Crystal record: W2RuPt (Cmmm)

The starting structure is a calculated one from the Alexandria database (agm003165952).

Our DFT code relaxed the cell in r2SCAN, with our DFT code's soft PAW datasets, plane waves to 500 eV, Gaussian smearing of 0.1 eV. A copy was also relaxed with the hybrid HSE06 (our DFT code).

Computing times, on virtual CPUs of a shared Intel Xeon server
Method | k-points | One run
r2SCAN (our DFT code) | 8×8×13 | 72 s on 1 CPU
rSCAN (VASP) | 8×8×13 | not given
HSE06 (our DFT code) | 7×7×11 | 70 s on 4 CPUs
HISS (our DFT code) | 7×7×11 | 61 s on 4 CPUs
PBEsol+DMFT (w2dynamics) | 16×10×10 | not given
One run is the wall time to compute the 4-atom cell from scratch, at fixed geometry with those k-points, plus any analysis of its bands, orbitals and charges, which differs between methods. DMFT's k-points and times are for primitive cells, which can have fewer atoms, and one run covers its bands and all the iterations of its loop.

The plasma energy is the unscreened one, from the bands' slopes on the Fermi surface, which was sampled on a fine grid of its own, and not on the k-mesh. It is not the plasmon's energy, which is shifted by transitions between bands. Among metals that have been measured, Drude fits to optical data mostly come within 10% of such values for simple and noble metals. They are up to about 40% lower for transition metals and their compounds, and lower still for strongly correlated ones. The mean over directions is a root mean square. Spin-orbit coupling can matter with Pt and W: in tests on metals with 5d elements, it lowered the plasma energy by 5% typically and 17% at most. The resistivity is only the part that phonons cause in a perfect, ordered crystal, by the Boltzmann equation with harmonic phonons and no thermal expansion. In tests, half of 74 compounds measured 1.1 to 2 times r2SCAN's value, or 1.2 to 2.1 times PBEsol's, in part from their defects. A quarter measured more, carbides often several times as much, and a few about a third less than was computed. Spin-orbit coupling is left out, and can matter with Pt or W: in tests with Ta, W, Re, Ir and Pt, leaving it out put the resistivity 4 to 36% low. The mean over directions is the inverse of the mean conductivity, and is near a polycrystal's value. HSE06 tends to make a metal's bands too wide and its moments too large, so a GGA is often nearer to measurement.

Method | Formation energy (eV/atom) | Volume per atom (Å³) | Resistivity from phonons at 300 K (mean over directions), in μΩ cm | Drude plasma energy (mean over directions), in eV
r2SCAN | −0.106 | 14.96 | 10.4 | 6.58
HSE06 | −0.141 | 14.79 | n/a | n/a

It has no band gap in r2SCAN, and the states at the Fermi level are mainly W d and Ru d. It has none in HSE06 or HISS either. Dynamical mean-field theory (PBEsol+DMFT in w2dynamics; U = 4.7 eV and J = 0.62 eV on Ru d) describes the paramagnet at 600 K. Such results depend on U and J. The paramagnet is a Fermi liquid. It has a mass enhancement of 1.0 and no large unscreened d moment.

At 0 K, r2SCAN finds no imaginary vibration in a supercell of 180 atoms.

The crystal is orthorhombic (Cmmm). Its primitive cell in POSCAR format:
W2RuPt
1.0
2.7566 -3.9289 0
2.7566 3.9289 0
0 0 2.7622
Ru W Pt
1 2 1
Direct
0.5 0.5 0.5
0 0.5 0
0.5 0 0
0 0 0.5